Relaxed structures: MnFe2Co2

The amount of Al in MnFe2Co2 was varied, by putting it in place of one Co atom (site 4 of 4) in cells of 40 and 10 atoms. In each cell the atoms and the lattice relaxed.

Al substituting for Co (site 4 of 4) in MnFe2Co2 (P3m1), 6.25% Al, spin-polarized, relaxed in PBEsol (doubtful):
{"group": "P3m1", "cell": {"a": 4.891, "c": 19.594}, "sites": [["Al", "1a", 0, 0, 0.6526], ["Co", "1a", 0, 0, 0.2497], ["Co", "1a", 0, 0, 0.4498], ["Co", "1c", "2/3", "1/3", 0.1485], ["Co", "3d", 0, 0.5, 0.4493], ["Co", "3d", 0.1671, 0.3341, 0.1489], ["Co", "3d", 0.5, 0.0001, 0.6497], ["Co", "3d", 0.5002, 0.0004, 0.2498], ["Fe", "1a", 0, 0, 0.0476], ["Fe", "1a", 0, 0, 0.851], ["Fe", "1c", "2/3", "1/3", 0.3509], ["Fe", "1c", "2/3", "1/3", 0.7508], ["Fe", "3d", 0.0013, 0.5007, 0.0484], ["Fe", "3d", 0.1676, 0.3353, 0.3494], ["Fe", "3d", 0.1703, 0.3407, 0.7545], ["Fe", "3d", 0.5001, 0.0002, 0.8516], ["Mn", "1c", "2/3", "1/3", 0.5504], ["Mn", "1c", "2/3", "1/3", 0.9503], ["Mn", "3d", 0.1671, 0.3341, 0.9512], ["Mn", "3d", 0.1685, 0.3369, 0.5467]]}

Al substituting for Co (site 4 of 4) in MnFe2Co2 (P3m1), 25% Al, spin-polarized, relaxed in PBEsol (doubtful):
10
Lattice="2.4847 0 0 -1.2424 2.1518 0 0 0 19.6635" pbc="T T T"
Fe 1.242 0.717 0.921
Co 0 0 2.891
Co 1.242 0.717 4.854
Fe 0 0 6.878
Co 1.242 0.717 8.857
Mn 0 0 10.736
Al 1.242 0.717 12.84
Fe 0 0 14.883
Fe 1.242 0.717 16.768
Mn 0 0 18.691
